Relaxed structures: PtS

In PtS, one S atom in 16 was replaced by N or Cl. All runs used one cell of 32 atoms, in which the atoms and the lattice relaxed.

N substituting for S in PtS (P42/mmc), 1 in 16, relaxed in r2SCAN (VASP):
{"group": "I-42m", "cell": {"a": 9.779, "c": 12.189}, "sites": [["N", "2a", 0, 0, 0], ["Pt", "8i", 0.1163, 0.1163, 0.8859], ["Pt", "8i", 0.1275, 0.1275, 0.3749], ["Pt", "16j", 0.1227, 0.372, 0.627], ["S", "2b", 0, 0, 0.5], ["S", "4c", 0, 0.5, 0], ["S", "4d", 0, 0.5, 0.25], ["S", "4e", 0, 0, 0.2481], ["S", "8i", 0.2426, 0.2426, 0.7554], ["S", "8i", 0.2479, 0.2479, 0.0026]]}

N substituting for S in PtS (P42/mmc), 1 in 16, relaxed in PBEsol (VASP):
{"group": "I-42m", "cell": {"a": 9.705, "c": 12.117}, "sites": [["N", "2a", 0, 0, 0], ["Pt", "8i", 0.1161, 0.1161, 0.8861], ["Pt", "8i", 0.1276, 0.1276, 0.3748], ["Pt", "16j", 0.1222, 0.3714, 0.6269], ["S", "2b", 0, 0, 0.5], ["S", "4c", 0, 0.5, 0], ["S", "4d", 0, 0.5, 0.25], ["S", "4e", 0, 0, 0.2485], ["S", "8i", 0.242, 0.242, 0.7557], ["S", "8i", 0.2479, 0.2479, 0.0025]]}

Cl substituting for S in PtS (P42/mmc), 1 in 16, relaxed in r2SCAN (VASP):
{"group": "I-42m", "cell": {"a": 9.903, "c": 12.294}, "sites": [["Cl", "2a", 0, 0, 0], ["Pt", "8i", 0.1247, 0.1247, 0.3755], ["Pt", "8i", 0.1285, 0.1285, 0.8685], ["Pt", "16j", 0.124, 0.3742, 0.1246], ["S", "2b", 0, 0, 0.5], ["S", "4c", 0, 0.5, 0], ["S", "4d", 0, 0.5, 0.25], ["S", "4e", 0, 0, 0.2525], ["S", "8i", 0.2481, 0.2481, 0.2486], ["S", "8i", 0.2495, 0.2495, 0.9991]]}

Cl substituting for S in PtS (P42/mmc), 1 in 16, relaxed in PBEsol (VASP):
{"group": "I-42m", "cell": {"a": 9.834, "c": 12.207}, "sites": [["Cl", "2a", 0, 0, 0], ["Pt", "8i", 0.1248, 0.1248, 0.3755], ["Pt", "8i", 0.128, 0.128, 0.8693], ["Pt", "16j", 0.1241, 0.3743, 0.1247], ["S", "2b", 0, 0, 0.5], ["S", "4c", 0, 0.5, 0], ["S", "4d", 0, 0.5, 0.25], ["S", "4e", 0, 0, 0.2523], ["S", "8i", 0.2483, 0.2483, 0.2487], ["S", "8i", 0.2494, 0.2494, 0.9993]]}
